Relaxed structures: TiIrO4

One point defect at a time was put into TiIrO4: O vacancy (next to 1 Ir and 2 Ti); Ti vacancy; Ir vacancy. The perfect cell has 24 atoms. Its lattice was held, and the atoms relaxed.

TiIrO4 (P-421m), relaxed in r2SCAN (VASP):
{"group": "P-42_1m", "cell": {"a": 4.603, "c": 6.042}, "sites": [["Ir", "2c", 0, 0.5, 0.8811], ["O", "4e", 0.1986, 0.6986, 0.1337], ["O", "4e", 0.1999, 0.6999, 0.6217], ["Ti", "2c", 0, 0.5, 0.3864]]}

A neutral O vacancy (next to 1 Ir and 2 Ti) in TiIrO4 (P-421m), 24-atom cell, relaxed in r2SCAN (VASP):
23
Lattice="4.6035 4.6035 0 -4.6035 4.6035 0 0 -4.6035 6.042" pbc="T T T"
Ir -2.351 4.555 0.737
Ir 2.316 4.617 0.743
O -0.978 5.928 0.745
O -0.915 1.387 0.817
O -3.713 3.193 0.779
O 0.918 3.22 0.907
Ti -0.087 6.818 2.014
O 3.269 3.668 2.334
O 1.367 5.571 2.334
O 1.334 0.821 2.376
Ti -0.003 2.298 2.355
O -1.481 3.636 2.376
Ti -2.303 -0.001 3.711
Ti 2.536 0.234 3.739
O -0.948 1.354 3.729
O 3.828 1.527 3.739
O 0.915 3.217 3.746
O 1.384 0.844 5.195
O -1.458 3.686 5.195
O -1.371 -0.898 5.254
O -3.2 0.931 5.254
Ir -0.031 2.27 5.267
Ir 0.043 -2.259 5.387

A neutral O vacancy (next to 1 Ir and 2 Ti) in TiIrO4 (P-421m), 24-atom cell, relaxed in PBEsol (VASP):
23
Lattice="4.6148 4.6148 0 -4.6148 4.6148 0 0 -4.6148 5.9416" pbc="T T T"
Ir -2.351 4.572 0.711
Ir 2.322 4.629 0.735
O -0.989 5.933 0.739
O -0.944 1.364 0.82
O -3.705 3.217 0.77
O 0.94 3.247 0.888
Ti -0.079 6.843 1.986
O 1.334 0.825 2.317
Ti -0.01 2.298 2.282
O -1.483 3.641 2.317
O 3.269 3.668 2.289
O 1.361 5.576 2.289
Ti -2.314 -0.007 3.661
Ti 2.534 0.227 3.672
O -0.948 1.36 3.678
O 3.823 1.516 3.693
O 0.913 3.221 3.7
O 1.383 0.869 5.118
O -1.438 3.691 5.118
O -1.349 -0.908 5.158
O -3.216 0.959 5.158
Ir -0.031 2.277 5.197
Ir 0.048 -2.259 5.294

A neutral Ti vacancy in TiIrO4 (P-421m), 24-atom cell, relaxed in r2SCAN (VASP):
23
Lattice="4.6035 4.6035 0 -4.6035 4.6035 0 0 -4.6035 6.042" pbc="T T T"
Ir 2.302 4.603 0.658
O -0.927 1.375 0.763
O -3.693 3.212 0.82
O 0.927 3.229 0.763
Ir -2.302 4.603 0.767
O -0.911 5.995 0.82
O 1.314 0.988 2.039
O -1.314 3.616 2.039
O 3.192 3.713 2.242
O 1.411 5.494 2.242
Ti 0 2.302 2.319
Ti 0 6.905 2.496
Ti -2.302 0 3.692
O 0.901 -1.401 3.805
O -0.919 1.383 3.802
O 3.703 1.401 3.805
O 0.919 3.221 3.802
Ir 0 -2.302 5.307
O -1.386 -0.915 5.25
O -3.217 0.915 5.25
Ir 0 2.302 5.349
O 1.319 0.983 5.382
O -1.319 3.621 5.382

A neutral Ti vacancy in TiIrO4 (P-421m), 24-atom cell, relaxed in PBEsol (VASP):
23
Lattice="4.6148 4.6148 0 -4.6148 4.6148 0 0 -4.6148 5.9416" pbc="T T T"
Ir 2.307 4.615 0.643
Ir -2.307 4.615 0.749
O -0.941 1.366 0.752
O -3.694 3.228 0.807
O 0.941 3.248 0.752
O -0.921 6.001 0.807
O 1.312 0.996 2.005
O -1.312 3.619 2.005
O 3.204 3.718 2.195
O 1.411 5.512 2.195
Ti 0 2.307 2.275
Ti 0 6.922 2.452
Ti -2.307 0 3.646
O -0.929 1.379 3.747
O 0.929 3.236 3.747
O 0.906 -1.402 3.75
O 3.709 1.402 3.75
Ir 0 -2.307 5.231
O -1.381 -0.926 5.162
O -3.233 0.926 5.162
O 1.323 0.985 5.279
Ir 0 2.307 5.257
O -1.323 3.63 5.279

A neutral Ir vacancy in TiIrO4 (P-421m), 24-atom cell, relaxed in r2SCAN (VASP):
23
Lattice="4.6035 4.6035 0 -4.6035 4.6035 0 0 -4.6035 6.042" pbc="T T T"
O -3.669 3.237 0.741
Ir -2.302 4.603 0.685
O -0.935 5.97 0.741
Ir 2.302 4.603 0.775
O -1.002 1.299 0.9
O 1.002 3.304 0.9
O 1.371 0.931 2.173
Ti 0 2.302 2.184
O -1.371 3.672 2.173
O 3.212 3.693 2.285
O 1.392 5.514 2.285
Ti 0 6.905 2.52
O 0.995 -1.307 3.626
O 3.609 1.307 3.626
Ti 2.302 0 3.691
O -0.886 1.416 3.755
O 0.886 3.188 3.755
Ti -2.302 0 3.901
O -1.404 -0.898 5.284
O -3.2 0.898 5.284
O 1.392 0.91 5.286
Ir 0 2.302 5.317
O -1.392 3.694 5.286

A neutral Ir vacancy in TiIrO4 (P-421m), 24-atom cell, relaxed in PBEsol (VASP):
23
Lattice="4.6148 4.6148 0 -4.6148 4.6148 0 0 -4.6148 5.9416" pbc="T T T"
O -3.672 3.25 0.726
Ir -2.307 4.615 0.687
O -0.943 5.979 0.726
Ir 2.307 4.615 0.759
O -1.001 1.306 0.872
O 1.001 3.309 0.872
O 1.371 0.936 2.138
Ti 0 2.307 2.11
O -1.371 3.679 2.138
O 3.224 3.698 2.242
O 1.39 5.532 2.242
Ti 0 6.922 2.486
O 1 -1.308 3.576
Ti 2.307 0 3.647
O 3.615 1.308 3.576
O -0.888 1.42 3.697
O 0.888 3.195 3.697
Ti -2.307 0 3.848
O -1.4 -0.908 5.2
O -3.215 0.908 5.2
O 1.384 0.923 5.194
Ir 0 2.307 5.23
O -1.384 3.692 5.194
